Relaxed structures: Cr2GaAs

Shear strain was applied to Cr2GaAs between [100] and [010]. The strain is the decrease of the right angle between them, in hundredths of a radian. Indices refer to the conventional cell of the ordered crystal (P21). Only the atoms relaxed in the strained cells.

Cr2GaAs (P21), +2.25% shear strain between [100] and [010], spin-polarized, relaxed in PBEsol (Quantum ESPRESSO):
8
Lattice="4.6909 0.0528 0.0007 0.0528 4.7004 0 -0.1762 -0.002 4.7536" pbc="T T T"
Cr 4.159 4.092 0.573
As 1.893 3.091 0.815
Cr 1.815 0.651 1.639
Ga 4.23 1.67 1.708
Ga 0.35 3.998 3.043
Cr 2.762 3.019 3.114
As 2.659 0.754 3.936
Cr 0.402 1.731 4.189

Cr2GaAs (P21), +4.5% shear strain between [100] and [010], spin-polarized, relaxed in PBEsol (Quantum ESPRESSO):
8
Lattice="4.6909 0.1057 0.0007 0.1056 4.7004 0 -0.1762 -0.004 4.7536" pbc="T T T"
Cr 4.198 4.123 0.576
As 1.926 3.109 0.815
Cr 1.833 0.668 1.637
Ga 4.249 1.705 1.706
Ga 0.396 4.012 3.041
Cr 2.807 3.053 3.115
As 2.661 0.786 3.935
Cr 0.41 1.753 4.193

Cr2GaAs (P21), +6.75% shear strain between [100] and [010], spin-polarized, relaxed in PBEsol (Quantum ESPRESSO):
8
Lattice="4.6909 0.1585 0.0007 0.1584 4.7004 0 -0.1762 -0.006 4.7536" pbc="T T T"
Cr 4.236 4.153 0.58
As 1.96 3.128 0.815
Cr 1.853 0.686 1.635
Ga 4.267 1.74 1.703
Ga 0.443 4.025 3.039
Cr 2.85 3.087 3.116
As 2.664 0.818 3.933
Cr 0.419 1.775 4.195
